Computed properties of Mn3IrAl3Sn (P-6m2)

The starting structure is that of Mn3Ir (P6_3/mmc), with half of the Ir replaced by Sn and half of the Mn replaced by Al in one ordered arrangement.

How was it computed?
PBE: plane-wave DFT (GPAW), gave the structure
MACE-MPA-0: machine-learned potential, relaxed for itself
r2SCAN: meta-GGA DFT (VASP), at the PBE geometry

Computing times, on virtual CPUs of a shared server
Method | k-points | One run
PBE (GPAW) | 8×8×8 | 2.5 min on 8 CPUs
r2SCAN (VASP) | 8×8×8 | not given
MACE-MPA-0 | n/a | under 1 s on 1 CPU
One run is the wall time to compute the 8-atom cell from scratch, at fixed geometry with those k-points, plus any analysis of its bands, orbitals and charges, which differs between methods.

The density of states is a broadened average over interpolated bands, and can be 20% or more from the value at the Fermi level itself. The formation energy's elemental references include antiferromagnetic fcc Mn. Bulk Mn3IrAl3Sn was computed with parallel spins. At its relaxed geometry under PBE, one antiparallel start ends within 15 meV per magnetic atom, so the true order is left open.

Where are the atoms?
The crystal is hexagonal (P-6m2). Its primitive cell in fractional coordinates:
a, b, c = 5.384, 5.384, 4.558 Å; α, β, γ = 90°, 90°, 120°
Al 0.1611 0.3222 0.5
Al 0.6778 0.8389 0.5
Al 0.1611 0.8389 0.5
Mn 0.8314 0.6627 0
Mn 0.3373 0.1686 0
Mn 0.8314 0.1686 0
Sn 0.3333 0.6667 0
Ir 0.6667 0.3333 0.5

What does the calculation predict?
Property | PBE | MACE-MPA-0 | r2SCAN
Formation energy (eV/atom) | −0.070 | −0.114 | n/a
Spin moment per atom (μB) | 0.70 | n/a | 1.24
Volume per atom (Å³) | 14.31 | 14.50 | n/a
Bulk modulus (GPa) | n/a | 102 | n/a
Density of states at E_F (states/eV per atom) | 0.68 | n/a | 0.74

It has no band gap in PBE, and the states at the Fermi level are mainly Mn d.

What is known of its stability?
At 0 K, MACE-MPA-0 finds no imaginary vibration in a supercell of 64 atoms.